Relaxed structures: Cs2BiSbO4

In Cs2BiSbO4, every Sb atom was replaced by P, V or As. Each began in the structure of Cs2BiSbO4, and the atoms and the lattice relaxed within its symmetry.

Cs2BiAsO4 (C2), held on the lattice of Cs2BiSbO4, relaxed in PBE (Quantum ESPRESSO):
{"group": "C2", "cell": {"a": 8.377, "b": 9.955, "c": 5.891, "beta": 123.25}, "sites": [["As", "2b", 0, 0.0648, 0.5], ["Bi", "2a", 0, 0.9251, 0], ["Cs", "2a", 0, 0.346, 0], ["Cs", "2b", 0, 0.6432, 0.5], ["O", "4c", 0.1635, 0.9539, 0.4772], ["O", "4c", 0.1726, 0.0565, 0.9477]]}
